Computed properties of Ba2AsI (R3m)

Ba2AsI was derived from Ca2AsI (R3m) by replacing Ca by Ba.

How was it computed?
The geometry is from r2SCAN (VASP, 520 eV cutoff) under symmetry constraints. Single-point runs followed with the hybrid HSE06 (VASP). Values from PBEsol (VASP) follow a separate relaxation.

Computing times, on virtual CPUs of a shared Intel Xeon server
Method | k-points | One run
r2SCAN (VASP) | 8×8×8 | not given
r2SCAN (GPAW) | 8×8×8 | 6 min on 8 CPUs
PBEsol (VASP) | 8×8×8 | not given
TASK (GPAW) | 8×8×8 | 8.9 min on 2 CPUs
r2SCAN0 (VASP) | 5×5×5 | not given
HSE06 (VASP) | 8×8×8 | not given
One run is the wall time to compute the 4-atom cell from scratch, at fixed geometry with those k-points, plus any analysis of its bands, orbitals and charges, which differs between methods. HSE06 (VASP) takes its exact exchange from every second k-point along each axis.

Spin-orbit coupling is left out of the properties listed below, though the crystal holds I. The formation energy's elemental references include the I2 molecule.

Where are the atoms?
The crystal is trigonal (R3m). Its primitive cell in POSCAR format:
Ba2AsI
1.0
2.387 4.1344 0
-2.387 4.1344 0
0 -2.7562 8.5737
Ba As I
2 1 1
Direct
0.9971 0.9971 0.9914
0.7982 0.7982 0.3945
0.3974 0.3974 0.1921
0.5663 0.5663 0.699

Ba has 3 As at 3.25 to 3.26 and 3 I at 3.73 to 3.80 Å.

What does the calculation predict?
Band gap (eV): r2SCAN gives 1.66, HSE06 gives 2.06, PBEsol gives 1.24
Formation energy (eV/atom): r2SCAN gives −1.795, PBEsol gives −1.546
Volume per atom (Å³): r2SCAN gives 42.31, PBEsol gives 40.19
Harmonic-mean electron mass (m_e): r2SCAN gives 0.588, PBEsol gives 0.541
Harmonic-mean hole mass (m_e): PBEsol gives 1.57

In r2SCAN the gap is direct; the valence edge is mainly As p; the conduction edge is mainly Ba d. r2SCAN0 typically makes a semiconductor's gap 0.7 eV too wide. The hybrid r2SCAN0 in the program VASP disagrees on the band gap, giving 2.87 eV.

What is known of its stability?
At 0 K, PBEsol finds no imaginary vibration at the zone centre.